Crystal record: Zr4V8W4C5N3 (Fmm2)

This crystal was built from ZrV2WN2 (P4mm; itself made from TaMoN by substitution) by rearranging the Zr and W atoms into a pattern of space group Pmma, then replacing 62.5% of the N by C in an ordered pattern.

How was it computed?
We optimised the atoms and lattice with plane-wave r2SCAN in our DFT code, keeping the symmetry. We then ran the hybrid HSE06 (our DFT code) on the result.

Computing times, on virtual CPUs of a shared AMD EPYC server
Method | k-points | One run
r2SCAN (our DFT code) | 5×5×5 | 3.8 min on 1 CPU
r2SCAN (VASP) | 5×5×5 | not given
OFR2 (VASP) | 5×5×5 | not given
r2SCAN+SOC (our DFT code) | 5×5×5 | 2.5 min on 4 CPUs
HSE06 (our DFT code) | 5×5×5 | 2.5 min on 12 CPUs
One run is the wall time to compute the 24-atom cell from scratch, at fixed geometry with those k-points, plus any analysis of its bands, orbitals and charges, which differs between methods.

The formation energy's elemental references include diamond-cubic C. HSE06 tends to make a metal's bands too wide and its moments too large, so a GGA is often nearer to measurement. The density of states is a broadened average over interpolated bands, and can be 20% or more from the value at the Fermi level itself.

Where are the atoms?
data_Zr4V8W4C5N3
_symmetry_space_group_name_H-M 'Fmm2'
_symmetry_Int_Tables_number 42
_cell_length_a 8.841
_cell_length_b 8.939
_cell_length_c 14.786
_cell_angle_alpha 90
_cell_angle_beta 90
_cell_angle_gamma 90
loop_
_atom_site_label
_atom_site_fract_x
_atom_site_fract_y
_atom_site_fract_z
C1 0.25 0.25 0.1738
C2 0 0 0.1818
N1 0 0 0.6759
C3 0.2519 0 0.3264
N2 0 0.2519 0.3208
V1 0.249 0 0.4624
V2 0 0.2505 0.4591
V3 0.25 0.25 0.0374
V4 0 0 0.0414
V5 0 0 0.5399
Zr1 0.25 0.25 0.3265
W1 0 0 0.3379
W2 0 0 0.8413
Zr2 0.2561 0 0.1746
W3 0 0.2367 0.1598

What does the calculation predict?
Property | Method and value
Formation energy (eV/atom) | r2SCAN gives −0.556
Volume per atom (Å³) | r2SCAN gives 12.17
Density of states within 0.4 eV of E_F (states/eV per atom) | r2SCAN gives 0.44, HSE06 gives 0.30

It has no band gap in r2SCAN, and the states at the Fermi level are mainly V d and W d. It has none in HSE06 either.

What is known of its stability?
At 0 K, the machine-learned potential MACE-MPA-0 finds no imaginary vibration at the zone centre. Its r2SCAN energy of mixing from ZrV2WN2 and ZrV2WC2 in the Pmma structure is +19 meV/atom.